Tetragonal Ni12PbSn3 from first principles

The starting structure is that of Ni12Ga3Sn (P4/mmm), with Sn replaced by Pb, and Ga replaced by Sn.

VASP relaxed the atoms and the lattice in PBE, with PBE PAW potentials (Ni_pv, Sn_d, Pb_d), a 520 eV cutoff, Gaussian smearing of 0.1 eV and 7×7×2 k-points along the computed cell's own vectors. The spins are collinear and spin–orbit coupling is left out, so no moment has an orbital part. An atom's moment is the part within a sphere round it, so the atoms' moments needn't add up to the cell's.

Computing times, on virtual CPUs of a shared Intel Xeon server
Method | k-points | Work | Runs | Total CPU time
PBE (VASP) | 7×7×2 | 1 cell of 16 atoms, relaxed | 4 | 2.3 h
A total includes any relaxation, mostly from another method's geometry, and further runs for band edges, spin states, other properties or references, whose cells and meshes can differ.

The PBE formation energy is against the pure elements, each relaxed by the same method, and has no fitted corrections. In a test on known compounds, such values lay typically 0.05 eV per atom from measured enthalpies, and over 0.18 in one case of ten. It doesn't show whether the crystal is stable against other compounds.

The crystal is tetragonal (P4/mmm). Its 16-atom cell in JSON:
{"lattice_angstrom": [[3.7419, 0.0, 0.0], [0.0, 3.7419, 0.0], [0.0, 0.0, 14.9745]], "species": ["Ni", "Ni", "Ni", "Ni", "Ni", "Ni", "Ni", "Ni", "Ni", "Ni", "Ni", "Ni", "Sn", "Sn", "Sn", "Pb"], "fractional": [[0.5, 0.5, 0.0], [0.5, 0.5, 0.2526], [0.5, 0.5, 0.5], [0.5, 0.5, 0.7474], [0.5, 0.0, 0.1298], [0.5, 0.0, 0.3764], [0.5, 0.0, 0.6236], [0.5, 0.0, 0.8702], [0.0, 0.5, 0.1298], [0.0, 0.5, 0.3764], [0.0, 0.5, 0.6236], [0.0, 0.5, 0.8702], [0.0, 0.0, 0.2528], [0.0, 0.0, 0.5], [0.0, 0.0, 0.7472], [0.0, 0.0, 0.0]]}

Spin moments in μB, in the same order of atoms:
PBE: 0.00 0.00 0.00 0.00 0.00 0.00 0.00 0.00 0.00 0.00 0.00 0.00 0.00 0.00 0.00 0.00

Property | Method and value
Net spin moment of the 16-atom cell | PBE gives 0.00 μB
Formation energy | PBE gives −0.096 eV/atom
Volume | PBE gives 13.10 Å³ per atom

In PBE the state given has no atom with a moment of 0.1 μB or more, and no gap or one of under 0.1 eV. Its spins started with sizes of 1.5 μB on Ni. The crystal was first relaxed from a start with parallel spins, and two other patterns of signs were then tried at that geometry. Both ended with much the same moments as the first. An order that wasn't tried may lie lower. The relaxation kept the symmetry of the atoms and their starting spins. Any distortions of under 0.02 Å were then averaged out.